Relaxed structures: Rb3K2CuSb2

In Rb3K2CuSb2, one Rb atom in 12 (next to 3 Cu, 4 K, 4 Rb and 3 Sb) was replaced by Ca, Ba or Ra. All runs used one cell of 32 atoms, in which the atoms and the lattice relaxed.

Rb3K2CuSb2 (R-3m), relaxed in r2SCAN (our DFT code):
{"group": "R-3m", "cell": {"a": 6.075, "c": 28.346}, "sites": [["Cu", "3b", 0, 0, 0.5], ["K", "6c", 0, 0, 0.2842], ["Rb", "3a", 0, 0, 0], ["Rb", "6c", 0, 0, 0.1388], ["Sb", "6c", 0, 0, 0.4121]]}

Rb3K2CuSb2 (R-3m), relaxed in PBEsol (our DFT code):
{"group": "R-3m", "cell": {"a": 6.01, "c": 28.077}, "sites": [["Cu", "3b", 0, 0, 0.5], ["K", "6c", 0, 0, 0.2838], ["Rb", "3a", 0, 0, 0], ["Rb", "6c", 0, 0, 0.138], ["Sb", "6c", 0, 0, 0.4117]]}

Rb3K2CuSb2 (R-3m), relaxed in r2SCAN+D3(BJ) (our DFT code):
{"group": "R-3m", "cell": {"a": 6.009, "c": 28.075}, "sites": [["Cu", "3b", 0, 0, 0.5], ["K", "6c", 0, 0, 0.284], ["Rb", "3a", 0, 0, 0], ["Rb", "6c", 0, 0, 0.1386], ["Sb", "6c", 0, 0, 0.4116]]}

Rb3K2CuSb2 (R-3m), relaxed in HSE06 (VASP):
{"group": "R-3m", "cell": {"a": 6.1, "c": 28.506}, "sites": [["Cu", "3b", 0, 0, 0.5], ["K", "6c", 0, 0, 0.2843], ["Rb", "3a", 0, 0, 0], ["Rb", "6c", 0, 0, 0.1382], ["Sb", "6c", 0, 0, 0.412]]}

Rb3K2CuSb2 (R-3m), relaxed in M06-SX (VASP):
{"group": "R-3m", "cell": {"a": 6.023, "c": 28.104}, "sites": [["Cu", "3b", 0, 0, 0.5], ["K", "6c", 0, 0, 0.2837], ["Rb", "3a", 0, 0, 0], ["Rb", "6c", 0, 0, 0.1393], ["Sb", "6c", 0, 0, 0.4111]]}

Ca substituting for Rb (next to 3 Cu, 4 K, 4 Rb and 3 Sb) in Rb3K2CuSb2 (R-3m), 1 in 12, spin-polarized, relaxed in r2SCAN (our DFT code):
{"group": "R3m", "cell": {"a": 12.036, "c": 28.754}, "sites": [["Ca", "3a", 0, 0, 0.8818], ["Cu", "3a", 0, 0, 0.4952], ["Cu", "9b", 0.0293, 0.5147, 0.4964], ["K", "3a", 0, 0, 0.2845], ["K", "3a", 0, 0, 0.7414], ["K", "9b", 0.005, 0.5025, 0.2842], ["K", "9b", 0.1687, 0.3374, 0.0454], ["Rb", "3a", 0, 0, 0.0102], ["Rb", "3a", 0, 0, 0.1391], ["Rb", "9b", 0.0019, 0.501, 0.8586], ["Rb", "9b", 0.1667, 0.3333, 0.472], ["Rb", "9b", 0.1783, 0.3565, 0.3351], ["Sb", "3a", 0, 0, 0.4083], ["Sb", "3a", 0, 0, 0.5821], ["Sb", "9b", 0.0226, 0.5113, 0.5836], ["Sb", "9b", 0.1708, 0.3415, 0.7438]]}

Ca substituting for Rb (next to 3 Cu, 4 K, 4 Rb and 3 Sb) in Rb3K2CuSb2 (R-3m), 1 in 12, spin-polarized, relaxed in PBEsol (our DFT code):
{"group": "R3m", "cell": {"a": 11.913, "c": 28.482}, "sites": [["Ca", "3a", 0, 0, 0.8801], ["Cu", "3a", 0, 0, 0.4958], ["Cu", "9b", 0.0311, 0.5155, 0.4966], ["K", "3a", 0, 0, 0.2844], ["K", "3a", 0, 0, 0.7393], ["K", "9b", 0.0042, 0.5021, 0.2835], ["K", "9b", 0.1686, 0.3373, 0.0463], ["Rb", "3a", 0, 0, 0.0088], ["Rb", "3a", 0, 0, 0.1384], ["Rb", "9b", 0.001, 0.5005, 0.86], ["Rb", "9b", 0.0013, 0.5007, 0.138], ["Rb", "9b", 0.1774, 0.3549, 0.3351], ["Sb", "3a", 0, 0, 0.4085], ["Sb", "3a", 0, 0, 0.5832], ["Sb", "9b", 0.0233, 0.5117, 0.584], ["Sb", "9b", 0.1701, 0.3402, 0.7437]]}

Ca substituting for Rb (next to 3 Cu, 4 K, 4 Rb and 3 Sb) in Rb3K2CuSb2 (R-3m), 1 in 12, spin-polarized, relaxed in r2SCAN+D3(BJ) (our DFT code):
{"group": "R3m", "cell": {"a": 11.894, "c": 28.397}, "sites": [["Ca", "3a", 0, 0, 0.8817], ["Cu", "3a", 0, 0, 0.4955], ["Cu", "9b", 0.0294, 0.5147, 0.4969], ["K", "3a", 0, 0, 0.2836], ["K", "3a", 0, 0, 0.7391], ["K", "9b", 0.0059, 0.5029, 0.2847], ["K", "9b", 0.1685, 0.3371, 0.0454], ["Rb", "3a", 0, 0, 0.0102], ["Rb", "3a", 0, 0, 0.1401], ["Rb", "9b", 0.0018, 0.5009, 0.8575], ["Rb", "9b", 0.1674, 0.3348, 0.4723], ["Rb", "9b", 0.176, 0.3519, 0.3344], ["Sb", "3a", 0, 0, 0.4079], ["Sb", "3a", 0, 0, 0.5832], ["Sb", "9b", 0.0202, 0.5101, 0.5848], ["Sb", "9b", 0.1711, 0.3421, 0.7436]]}

Ca substituting for Rb (next to 3 Cu, 4 K, 4 Rb and 3 Sb) in Rb3K2CuSb2 (R-3m), 1 in 12, spin-polarized, relaxed in HSE06 (VASP):
{"group": "R3m", "cell": {"a": 12.101, "c": 28.929}, "sites": [["Ca", "3a", 0, 0, 0.8831], ["Cu", "3a", 0, 0, 0.4953], ["Cu", "9b", 0.0247, 0.5124, 0.4963], ["K", "3a", 0, 0, 0.2845], ["K", "3a", 0, 0, 0.7388], ["K", "9b", 0.005, 0.5025, 0.2843], ["K", "9b", 0.1687, 0.3375, 0.046], ["Rb", "3a", 0, 0, 0.0104], ["Rb", "3a", 0, 0, 0.1381], ["Rb", "9b", 0.0021, 0.5011, 0.8593], ["Rb", "9b", 0.1667, 0.3334, 0.4717], ["Rb", "9b", 0.1776, 0.3551, 0.3353], ["Sb", "3a", 0, 0, 0.4081], ["Sb", "3a", 0, 0, 0.5824], ["Sb", "9b", 0.025, 0.5125, 0.5835], ["Sb", "9b", 0.1703, 0.3407, 0.7435]]}

Ca substituting for Rb (next to 3 Cu, 4 K, 4 Rb and 3 Sb) in Rb3K2CuSb2 (R-3m), 1 in 12, spin-polarized, relaxed in M06-SX (VASP):
{"group": "R3m", "cell": {"a": 11.985, "c": 28.38}, "sites": [["Ca", "3a", 0, 0, 0.8808], ["Cu", "3a", 0, 0, 0.4964], ["Cu", "9b", 0.0268, 0.5134, 0.4974], ["K", "3a", 0, 0, 0.2824], ["K", "3a", 0, 0, 0.733], ["K", "9b", 0.0062, 0.5031, 0.2842], ["K", "9b", 0.168, 0.3359, 0.0467], ["Rb", "3a", 0, 0, 0.0099], ["Rb", "3a", 0, 0, 0.14], ["Rb", "9b", 0.0015, 0.5008, 0.8565], ["Rb", "9b", 0.1669, 0.3338, 0.4732], ["Rb", "9b", 0.1734, 0.3468, 0.3343], ["Sb", "3a", 0, 0, 0.408], ["Sb", "3a", 0, 0, 0.5847], ["Sb", "9b", 0.0234, 0.5117, 0.5857], ["Sb", "9b", 0.17, 0.34, 0.7436]]}

Ba substituting for Rb (next to 3 Cu, 4 K, 4 Rb and 3 Sb) in Rb3K2CuSb2 (R-3m), 1 in 12, relaxed in r2SCAN (our DFT code):
{"group": "R3m", "cell": {"a": 12.13, "c": 28.618}, "sites": [["Ba", "3a", 0, 0, 0.8651], ["Cu", "3a", 0, 0, 0.4974], ["Cu", "9b", 0.0114, 0.5057, 0.4999], ["K", "3a", 0, 0, 0.2825], ["K", "3a", 0, 0, 0.7145], ["K", "9b", 0.0012, 0.5006, 0.7159], ["K", "9b", 0.0043, 0.5022, 0.2856], ["Rb", "3a", 0, 0, 0.0048], ["Rb", "3a", 0, 0, 0.1378], ["Rb", "9b", 0.0001, 0.5001, 0.862], ["Rb", "9b", 0.0002, 0.5001, 0.0007], ["Rb", "9b", 0.0079, 0.5039, 0.1368], ["Sb", "3a", 0, 0, 0.4095], ["Sb", "3a", 0, 0, 0.5849], ["Sb", "9b", 0.0043, 0.5021, 0.413], ["Sb", "9b", 0.014, 0.507, 0.5872]]}

Ba substituting for Rb (next to 3 Cu, 4 K, 4 Rb and 3 Sb) in Rb3K2CuSb2 (R-3m), 1 in 12, relaxed in PBEsol (our DFT code):
{"group": "R3m", "cell": {"a": 11.997, "c": 28.344}, "sites": [["Ba", "3a", 0, 0, 0.8653], ["Cu", "3a", 0, 0, 0.4973], ["Cu", "9b", 0.0124, 0.5062, 0.4998], ["K", "3a", 0, 0, 0.2824], ["K", "3a", 0, 0, 0.7148], ["K", "9b", 0.0011, 0.5005, 0.7165], ["K", "9b", 0.0046, 0.5023, 0.2853], ["Rb", "3a", 0, 0, 0.0041], ["Rb", "3a", 0, 0, 0.1375], ["Rb", "9b", 0.0074, 0.5037, 0.1363], ["Rb", "9b", 0.1668, 0.3336, 0.3342], ["Rb", "9b", 0.167, 0.3341, 0.1958], ["Sb", "3a", 0, 0, 0.4092], ["Sb", "3a", 0, 0, 0.5852], ["Sb", "9b", 0.0039, 0.502, 0.4126], ["Sb", "9b", 0.0152, 0.5076, 0.5875]]}

Ba substituting for Rb (next to 3 Cu, 4 K, 4 Rb and 3 Sb) in Rb3K2CuSb2 (R-3m), 1 in 12, relaxed in r2SCAN+D3(BJ) (our DFT code):
{"group": "R3m", "cell": {"a": 12.0, "c": 28.333}, "sites": [["Ba", "3a", 0, 0, 0.8645], ["Cu", "3a", 0, 0, 0.4977], ["Cu", "9b", 0.0106, 0.5053, 0.4999], ["K", "3a", 0, 0, 0.2825], ["K", "3a", 0, 0, 0.7145], ["K", "9b", 0.0011, 0.5005, 0.7162], ["K", "9b", 0.0042, 0.5021, 0.2854], ["Rb", "3a", 0, 0, 0.0045], ["Rb", "3a", 0, 0, 0.138], ["Rb", "9b", 0.0072, 0.5036, 0.1368], ["Rb", "9b", 0.1667, 0.3333, 0.3339], ["Rb", "9b", 0.1668, 0.3335, 0.1953], ["Sb", "3a", 0, 0, 0.4093], ["Sb", "3a", 0, 0, 0.5858], ["Sb", "9b", 0.0042, 0.5021, 0.4125], ["Sb", "9b", 0.0132, 0.5066, 0.5878]]}

Ba substituting for Rb (next to 3 Cu, 4 K, 4 Rb and 3 Sb) in Rb3K2CuSb2 (R-3m), 1 in 12, relaxed in HSE06 (VASP):
{"group": "R3m", "cell": {"a": 12.168, "c": 28.866}, "sites": [["Ba", "3a", 0, 0, 0.8715], ["Cu", "3a", 0, 0, 0.4974], ["Cu", "9b", 0.0117, 0.5058, 0.4986], ["K", "3a", 0, 0, 0.2824], ["K", "3a", 0, 0, 0.7172], ["K", "9b", 0.0006, 0.5003, 0.7158], ["K", "9b", 0.0059, 0.503, 0.2855], ["Rb", "3a", 0, 0, 0.0055], ["Rb", "3a", 0, 0, 0.1353], ["Rb", "9b", 0.0002, 0.5001, 0.8641], ["Rb", "9b", 0.0061, 0.5031, 0.1354], ["Rb", "9b", 0.1672, 0.3344, 0.3347], ["Sb", "3a", 0, 0, 0.4094], ["Sb", "3a", 0, 0, 0.5851], ["Sb", "9b", 0.0014, 0.5007, 0.4118], ["Sb", "9b", 0.0163, 0.5082, 0.5861]]}

Ra substituting for Rb (next to 3 Cu, 4 K, 4 Rb and 3 Sb) in Rb3K2CuSb2 (R-3m), 1 in 12, relaxed in r2SCAN (our DFT code):
{"group": "R3m", "cell": {"a": 12.155, "c": 28.629}, "sites": [["Cu", "3a", 0, 0, 0.4977], ["Cu", "9b", 0.0088, 0.5044, 0.5003], ["K", "3a", 0, 0, 0.2834], ["K", "3a", 0, 0, 0.713], ["K", "9b", 0.0012, 0.5006, 0.716], ["K", "9b", 0.0038, 0.5019, 0.2855], ["Ra", "3a", 0, 0, 0.862], ["Rb", "3a", 0, 0, 0.0051], ["Rb", "3a", 0, 0, 0.1389], ["Rb", "9b", 0.0006, 0.5003, 0.0004], ["Rb", "9b", 0.0105, 0.5053, 0.1359], ["Rb", "9b", 0.1668, 0.3335, 0.1958], ["Sb", "3a", 0, 0, 0.4098], ["Sb", "3a", 0, 0, 0.5852], ["Sb", "9b", 0.0047, 0.5023, 0.4134], ["Sb", "9b", 0.0104, 0.5052, 0.5877]]}

Ra substituting for Rb (next to 3 Cu, 4 K, 4 Rb and 3 Sb) in Rb3K2CuSb2 (R-3m), 1 in 12, relaxed in PBEsol (our DFT code):
{"group": "R3m", "cell": {"a": 12.019, "c": 28.353}, "sites": [["Cu", "3a", 0, 0, 0.4978], ["Cu", "9b", 0.0101, 0.5051, 0.5001], ["K", "3a", 0, 0, 0.2833], ["K", "3a", 0, 0, 0.7139], ["K", "9b", 0.0008, 0.5004, 0.7165], ["K", "9b", 0.0039, 0.5019, 0.2852], ["Ra", "3a", 0, 0, 0.8629], ["Rb", "3a", 0, 0, 0.0046], ["Rb", "3a", 0, 0, 0.1385], ["Rb", "9b", 0.0097, 0.5048, 0.1356], ["Rb", "9b", 0.1667, 0.3334, 0.3339], ["Rb", "9b", 0.1671, 0.3342, 0.1961], ["Sb", "3a", 0, 0, 0.4097], ["Sb", "3a", 0, 0, 0.5856], ["Sb", "9b", 0.0039, 0.5019, 0.4128], ["Sb", "9b", 0.0108, 0.5054, 0.5878]]}

Ra substituting for Rb (next to 3 Cu, 4 K, 4 Rb and 3 Sb) in Rb3K2CuSb2 (R-3m), 1 in 12, relaxed in r2SCAN+D3(BJ) (our DFT code):
{"group": "R3m", "cell": {"a": 12.025, "c": 28.349}, "sites": [["Cu", "3a", 0, 0, 0.4978], ["Cu", "9b", 0.0086, 0.5043, 0.5002], ["K", "3a", 0, 0, 0.2834], ["K", "3a", 0, 0, 0.7133], ["K", "9b", 0.001, 0.5005, 0.7162], ["K", "9b", 0.0038, 0.5019, 0.2853], ["Ra", "3a", 0, 0, 0.8621], ["Rb", "3a", 0, 0, 0.0048], ["Rb", "3a", 0, 0, 0.1388], ["Rb", "9b", 0.0002, 0.5001, 0.0004], ["Rb", "9b", 0.0098, 0.5049, 0.136], ["Rb", "9b", 0.1669, 0.3338, 0.1957], ["Sb", "3a", 0, 0, 0.4095], ["Sb", "3a", 0, 0, 0.5859], ["Sb", "9b", 0.0043, 0.5021, 0.4128], ["Sb", "9b", 0.0097, 0.5049, 0.5882]]}

Ra substituting for Rb (next to 3 Cu, 4 K, 4 Rb and 3 Sb) in Rb3K2CuSb2 (R-3m), 1 in 12, relaxed in HSE06 (VASP):
{"group": "R3m", "cell": {"a": 12.215, "c": 28.789}, "sites": [["Cu", "3a", 0, 0, 0.4972], ["Cu", "9b", 0.0081, 0.504, 0.5003], ["K", "3a", 0, 0, 0.2834], ["K", "3a", 0, 0, 0.7127], ["K", "9b", 0.0014, 0.5007, 0.7159], ["K", "9b", 0.004, 0.502, 0.2857], ["Ra", "3a", 0, 0, 0.863], ["Rb", "3a", 0, 0, 0.0051], ["Rb", "3a", 0, 0, 0.1381], ["Rb", "9b", 0.0008, 0.5004, 0.0007], ["Rb", "9b", 0.0113, 0.5056, 0.1352], ["Rb", "9b", 0.1668, 0.3336, 0.1966], ["Sb", "3a", 0, 0, 0.4092], ["Sb", "3a", 0, 0, 0.5849], ["Sb", "9b", 0.005, 0.5025, 0.4133], ["Sb", "9b", 0.0122, 0.5061, 0.5878]]}
